KGaBr3 (R3c)

KGaBr3 was built from KAgBr3 (R3c) by replacing Ag by Ga.

Method
The geometry is from PBE (VASP, 520 eV cutoff) under symmetry constraints. Values from the machine-learned potential PET-OMat-S follow a separate relaxation.

Computing times, on virtual CPUs of a shared server
Method | k-points | One run
PBE (VASP) | 5×5×5 | 2.1 min on 4 CPUs
LAK (VASP) | 5×5×5 | 11 min on 2 CPUs
PET-OMat-S | n/a | under 1 s on 1 CPU
One run is the wall time to compute the 10-atom cell from scratch, at fixed geometry with those k-points, plus any analysis of its bands, orbitals and charges, which differs between methods.

A machine-learned potential finds that this structure, once disturbed, distorts and gains at least 23 meV per atom. The relaxed crystal lies within 0.1 Å of the higher symmetry R-3c. In a test of crystals so near a higher symmetry, about one in twenty had stopped over 1 meV per atom short of its minimum. The density of states is a broadened average over interpolated bands, and can be 20% or more from the value at the Fermi level itself. The formation energy's elemental references include the Br2 molecule.

Structure
The crystal is trigonal (R3c). Its primitive cell in POSCAR format:
KGaBr3
1.0
3.8357 2.2145 6.2378
-3.8357 2.2145 6.2378
0 -4.4291 6.2378
K Br Ga
2 6 2
Direct
0.2565 0.2565 0.2565
0.7565 0.7565 0.7565
0.2553 0.8074 0.7035
0.8074 0.7035 0.2553
0.7035 0.2553 0.8074
0.2035 0.3074 0.7553
0.7553 0.2035 0.3074
0.3074 0.7553 0.2035
0.0058 0.0058 0.0058
0.5058 0.5058 0.5058

Properties
Formation energy (eV/atom): PBE gives −1.170, PET-OMat-S gives −1.222
Volume per atom (Å³): PBE gives 31.79, PET-OMat-S gives 31.70
Density of states at E_F (states/eV per atom): PBE gives 0.21

It has no band gap in PBE, and the states at the Fermi level are mainly Br p and Ga s.

Stability
At 0 K, PET-OMat-S finds it unstable, with imaginary vibration at the zone centre (down to 117i cm⁻¹).